Relaxed structures: Nb2Pd

Biaxial strain was applied to Nb2Pd in the (100) plane. Positive strain is tensile. Indices refer to the conventional cell of the ordered crystal (Fmmm). On the tetragonal axes of the simpler crystal in which Nb and Pd aren't told apart, (100) is of the type {001}. The atoms and the rest of the lattice relaxed, so that the only stress is the imposed one.

Nb2Pd (Fmmm), relaxed in LDA (VASP):
{"group": "Fmmm", "cell": {"a": 3.549, "b": 4.223, "c": 12.857}, "sites": [["Nb", "8i", 0, 0, 0.3377], ["Pd", "4a", 0, 0, 0]]}

Nb2Pd (Fmmm), relaxed in r2SCAN+rVV10 (our DFT code):
{"group": "Fmmm", "cell": {"a": 3.584, "b": 4.282, "c": 13.0}, "sites": [["Nb", "8i", 0, 0, 0.3374], ["Pd", "4a", 0, 0, 0]]}

Nb2Pd (Fmmm), relaxed in OFR2 (VASP):
{"group": "Fmmm", "cell": {"a": 3.577, "b": 4.266, "c": 12.956}, "sites": [["Nb", "8i", 0, 0, 0.3374], ["Pd", "4a", 0, 0, 0]]}

Nb2Pd (Fmmm), relaxed in HSE12s (our DFT code):
{"group": "Fmmm", "cell": {"a": 3.568, "b": 4.276, "c": 13.031}, "sites": [["Nb", "8i", 0, 0, 0.3367], ["Pd", "4a", 0, 0, 0]]}

Nb2Pd (Fmmm), relaxed in rev-vdW-DF2 (CP2K):
{"group": "Fmmm", "cell": {"a": 3.589, "b": 4.301, "c": 13.041}, "sites": [["Nb", "8i", 0, 0, 0.3372], ["Pd", "4a", 0, 0, 0]]}

Nb2Pd (Fmmm), -1% biaxial strain in the (100) plane, relaxed in r2SCAN (our DFT code):
{"group": "Fmmm", "cell": {"a": 3.647, "b": 4.256, "c": 12.911}, "sites": [["Nb", "8i", 0, 0, 0.3377], ["Pd", "4a", 0, 0, 0]]}

Nb2Pd (Fmmm), -1% biaxial strain in the (100) plane, relaxed in PBEsol (our DFT code):
{"group": "Fmmm", "cell": {"a": 3.628, "b": 4.216, "c": 12.806}, "sites": [["Nb", "8i", 0, 0, 0.3379], ["Pd", "4a", 0, 0, 0]]}

Nb2Pd (Fmmm), -1% biaxial strain in the (100) plane, relaxed in LDA (VASP):
{"group": "Fmmm", "cell": {"a": 3.605, "b": 4.182, "c": 12.727}, "sites": [["Nb", "8i", 0, 0, 0.3382], ["Pd", "4a", 0, 0, 0]]}

Nb2Pd (Fmmm), -1% biaxial strain in the (100) plane, relaxed in r2SCAN+rVV10 (our DFT code):
{"group": "Fmmm", "cell": {"a": 3.638, "b": 4.24, "c": 12.87}, "sites": [["Nb", "8i", 0, 0, 0.3378], ["Pd", "4a", 0, 0, 0]]}

Nb2Pd (Fmmm), -1% biaxial strain in the (100) plane, relaxed in OFR2 (VASP):
{"group": "Fmmm", "cell": {"a": 3.633, "b": 4.224, "c": 12.826}, "sites": [["Nb", "8i", 0, 0, 0.3379], ["Pd", "4a", 0, 0, 0]]}

Nb2Pd (Fmmm), -1% biaxial strain in the (100) plane, relaxed in HSE06 (our DFT code):
{"group": "Fmmm", "cell": {"a": 3.632, "b": 4.232, "c": 12.9}, "sites": [["Nb", "8i", 0, 0, 0.3374], ["Pd", "4a", 0, 0, 0]]}

Nb2Pd (Fmmm), -1% biaxial strain in the (100) plane, relaxed in HSE12s (our DFT code):
{"group": "Fmmm", "cell": {"a": 3.623, "b": 4.233, "c": 12.901}, "sites": [["Nb", "8i", 0, 0, 0.3373], ["Pd", "4a", 0, 0, 0]]}

Nb2Pd (Fmmm), -1% biaxial strain in the (100) plane, relaxed in rev-vdW-DF2 (CP2K):
{"group": "Fmmm", "cell": {"a": 3.645, "b": 4.257, "c": 12.911}, "sites": [["Nb", "8i", 0, 0, 0.3376], ["Pd", "4a", 0, 0, 0]]}

Nb2Pd (Fmmm), -0.5% biaxial strain in the (100) plane, relaxed in r2SCAN (our DFT code):
{"group": "Fmmm", "cell": {"a": 3.619, "b": 4.277, "c": 12.976}, "sites": [["Nb", "8i", 0, 0, 0.3374], ["Pd", "4a", 0, 0, 0]]}

Nb2Pd (Fmmm), -0.5% biaxial strain in the (100) plane, relaxed in PBEsol (our DFT code):
{"group": "Fmmm", "cell": {"a": 3.6, "b": 4.237, "c": 12.87}, "sites": [["Nb", "8i", 0, 0, 0.3377], ["Pd", "4a", 0, 0, 0]]}

Nb2Pd (Fmmm), -0.5% biaxial strain in the (100) plane, relaxed in LDA (VASP):
{"group": "Fmmm", "cell": {"a": 3.576, "b": 4.203, "c": 12.791}, "sites": [["Nb", "8i", 0, 0, 0.3379], ["Pd", "4a", 0, 0, 0]]}

Nb2Pd (Fmmm), -0.5% biaxial strain in the (100) plane, relaxed in r2SCAN+rVV10 (our DFT code):
{"group": "Fmmm", "cell": {"a": 3.61, "b": 4.261, "c": 12.935}, "sites": [["Nb", "8i", 0, 0, 0.3376], ["Pd", "4a", 0, 0, 0]]}

Nb2Pd (Fmmm), -0.5% biaxial strain in the (100) plane, relaxed in OFR2 (VASP):
{"group": "Fmmm", "cell": {"a": 3.605, "b": 4.245, "c": 12.89}, "sites": [["Nb", "8i", 0, 0, 0.3376], ["Pd", "4a", 0, 0, 0]]}

Nb2Pd (Fmmm), -0.5% biaxial strain in the (100) plane, relaxed in HSE06 (our DFT code):
{"group": "Fmmm", "cell": {"a": 3.605, "b": 4.253, "c": 12.965}, "sites": [["Nb", "8i", 0, 0, 0.3371], ["Pd", "4a", 0, 0, 0]]}

Nb2Pd (Fmmm), -0.5% biaxial strain in the (100) plane, relaxed in HSE12s (our DFT code):
{"group": "Fmmm", "cell": {"a": 3.595, "b": 4.255, "c": 12.967}, "sites": [["Nb", "8i", 0, 0, 0.337], ["Pd", "4a", 0, 0, 0]]}

Nb2Pd (Fmmm), -0.5% biaxial strain in the (100) plane, relaxed in rev-vdW-DF2 (CP2K):
{"group": "Fmmm", "cell": {"a": 3.616, "b": 4.279, "c": 12.976}, "sites": [["Nb", "8i", 0, 0, 0.3374], ["Pd", "4a", 0, 0, 0]]}

Nb2Pd (Fmmm), +0.5% biaxial strain in the (100) plane, relaxed in r2SCAN (our DFT code):
{"group": "Fmmm", "cell": {"a": 3.567, "b": 4.32, "c": 13.107}, "sites": [["Nb", "8i", 0, 0, 0.337], ["Pd", "4a", 0, 0, 0]]}

Nb2Pd (Fmmm), +0.5% biaxial strain in the (100) plane, relaxed in PBEsol (our DFT code):
{"group": "Fmmm", "cell": {"a": 3.545, "b": 4.28, "c": 13.0}, "sites": [["Nb", "8i", 0, 0, 0.3373], ["Pd", "4a", 0, 0, 0]]}

Nb2Pd (Fmmm), +0.5% biaxial strain in the (100) plane, relaxed in LDA (VASP):
{"group": "Fmmm", "cell": {"a": 3.522, "b": 4.245, "c": 12.919}, "sites": [["Nb", "8i", 0, 0, 0.3376], ["Pd", "4a", 0, 0, 0]]}

Nb2Pd (Fmmm), +0.5% biaxial strain in the (100) plane, relaxed in r2SCAN+rVV10 (our DFT code):
{"group": "Fmmm", "cell": {"a": 3.558, "b": 4.304, "c": 13.065}, "sites": [["Nb", "8i", 0, 0, 0.3372], ["Pd", "4a", 0, 0, 0]]}

Nb2Pd (Fmmm), +0.5% biaxial strain in the (100) plane, relaxed in OFR2 (VASP):
{"group": "Fmmm", "cell": {"a": 3.551, "b": 4.288, "c": 13.02}, "sites": [["Nb", "8i", 0, 0, 0.3372], ["Pd", "4a", 0, 0, 0]]}

Nb2Pd (Fmmm), +0.5% biaxial strain in the (100) plane, relaxed in HSE06 (our DFT code):
{"group": "Fmmm", "cell": {"a": 3.552, "b": 4.296, "c": 13.095}, "sites": [["Nb", "8i", 0, 0, 0.3365], ["Pd", "4a", 0, 0, 0]]}

Nb2Pd (Fmmm), +0.5% biaxial strain in the (100) plane, relaxed in HSE12s (our DFT code):
{"group": "Fmmm", "cell": {"a": 3.543, "b": 4.297, "c": 13.097}, "sites": [["Nb", "8i", 0, 0, 0.3364], ["Pd", "4a", 0, 0, 0]]}

Nb2Pd (Fmmm), +0.5% biaxial strain in the (100) plane, relaxed in rev-vdW-DF2 (CP2K):
{"group": "Fmmm", "cell": {"a": 3.563, "b": 4.322, "c": 13.107}, "sites": [["Nb", "8i", 0, 0, 0.337], ["Pd", "4a", 0, 0, 0]]}

Nb2Pd (Fmmm), +1% biaxial strain in the (100) plane, relaxed in r2SCAN (our DFT code):
{"group": "Fmmm", "cell": {"a": 3.542, "b": 4.342, "c": 13.172}, "sites": [["Nb", "8i", 0, 0, 0.3368], ["Pd", "4a", 0, 0, 0]]}

Nb2Pd (Fmmm), +1% biaxial strain in the (100) plane, relaxed in PBEsol (our DFT code):
{"group": "Fmmm", "cell": {"a": 3.52, "b": 4.301, "c": 13.065}, "sites": [["Nb", "8i", 0, 0, 0.3371], ["Pd", "4a", 0, 0, 0]]}

Nb2Pd (Fmmm), +1% biaxial strain in the (100) plane, relaxed in LDA (VASP):
{"group": "Fmmm", "cell": {"a": 3.497, "b": 4.266, "c": 12.984}, "sites": [["Nb", "8i", 0, 0, 0.3374], ["Pd", "4a", 0, 0, 0]]}

Nb2Pd (Fmmm), +1% biaxial strain in the (100) plane, relaxed in r2SCAN+rVV10 (our DFT code):
{"group": "Fmmm", "cell": {"a": 3.533, "b": 4.326, "c": 13.13}, "sites": [["Nb", "8i", 0, 0, 0.337], ["Pd", "4a", 0, 0, 0]]}

Nb2Pd (Fmmm), +1% biaxial strain in the (100) plane, relaxed in OFR2 (VASP):
{"group": "Fmmm", "cell": {"a": 3.526, "b": 4.309, "c": 13.085}, "sites": [["Nb", "8i", 0, 0, 0.337], ["Pd", "4a", 0, 0, 0]]}

Nb2Pd (Fmmm), +1% biaxial strain in the (100) plane, relaxed in HSE06 (our DFT code):
{"group": "Fmmm", "cell": {"a": 3.527, "b": 4.317, "c": 13.16}, "sites": [["Nb", "8i", 0, 0, 0.3362], ["Pd", "4a", 0, 0, 0]]}

Nb2Pd (Fmmm), +1% biaxial strain in the (100) plane, relaxed in HSE12s (our DFT code):
{"group": "Fmmm", "cell": {"a": 3.519, "b": 4.319, "c": 13.162}, "sites": [["Nb", "8i", 0, 0, 0.3362], ["Pd", "4a", 0, 0, 0]]}

Nb2Pd (Fmmm), +1% biaxial strain in the (100) plane, relaxed in rev-vdW-DF2 (CP2K):
{"group": "Fmmm", "cell": {"a": 3.537, "b": 4.343, "c": 13.172}, "sites": [["Nb", "8i", 0, 0, 0.3368], ["Pd", "4a", 0, 0, 0]]}

Nb2Pd (Fmmm), +1% biaxial strain in the (100) plane, other dimensions held, relaxed in r2SCAN (our DFT code):
{"group": "Fmmm", "cell": {"a": 3.592, "b": 4.342, "c": 13.172}, "sites": [["Nb", "8i", 0, 0, 0.337], ["Pd", "4a", 0, 0, 0]]}

Nb2Pd (Fmmm), +1% biaxial strain in the (100) plane, other dimensions held, relaxed in PBEsol (our DFT code):
{"group": "Fmmm", "cell": {"a": 3.572, "b": 4.301, "c": 13.065}, "sites": [["Nb", "8i", 0, 0, 0.3373], ["Pd", "4a", 0, 0, 0]]}

Nb2Pd (Fmmm), +1% biaxial strain in the (100) plane, other dimensions held, relaxed in LDA (VASP):
{"group": "Fmmm", "cell": {"a": 3.548, "b": 4.266, "c": 12.984}, "sites": [["Nb", "8i", 0, 0, 0.3375], ["Pd", "4a", 0, 0, 0]]}

Nb2Pd (Fmmm), +1% biaxial strain in the (100) plane, other dimensions held, relaxed in r2SCAN+rVV10 (our DFT code):
{"group": "Fmmm", "cell": {"a": 3.583, "b": 4.326, "c": 13.13}, "sites": [["Nb", "8i", 0, 0, 0.3372], ["Pd", "4a", 0, 0, 0]]}

Nb2Pd (Fmmm), +1% biaxial strain in the (100) plane, other dimensions held, relaxed in OFR2 (VASP):
{"group": "Fmmm", "cell": {"a": 3.577, "b": 4.309, "c": 13.085}, "sites": [["Nb", "8i", 0, 0, 0.3372], ["Pd", "4a", 0, 0, 0]]}

Nb2Pd (Fmmm), +1% biaxial strain in the (100) plane, other dimensions held, relaxed in HSE06 (our DFT code):
{"group": "Fmmm", "cell": {"a": 3.577, "b": 4.317, "c": 13.16}, "sites": [["Nb", "8i", 0, 0, 0.3364], ["Pd", "4a", 0, 0, 0]]}

Nb2Pd (Fmmm), +1% biaxial strain in the (100) plane, other dimensions held, relaxed in HSE12s (our DFT code):
{"group": "Fmmm", "cell": {"a": 3.568, "b": 4.319, "c": 13.162}, "sites": [["Nb", "8i", 0, 0, 0.3363], ["Pd", "4a", 0, 0, 0]]}

Nb2Pd (Fmmm), +1% biaxial strain in the (100) plane, other dimensions held, relaxed in rev-vdW-DF2 (CP2K):
{"group": "Fmmm", "cell": {"a": 3.589, "b": 4.343, "c": 13.172}, "sites": [["Nb", "8i", 0, 0, 0.3369], ["Pd", "4a", 0, 0, 0]]}
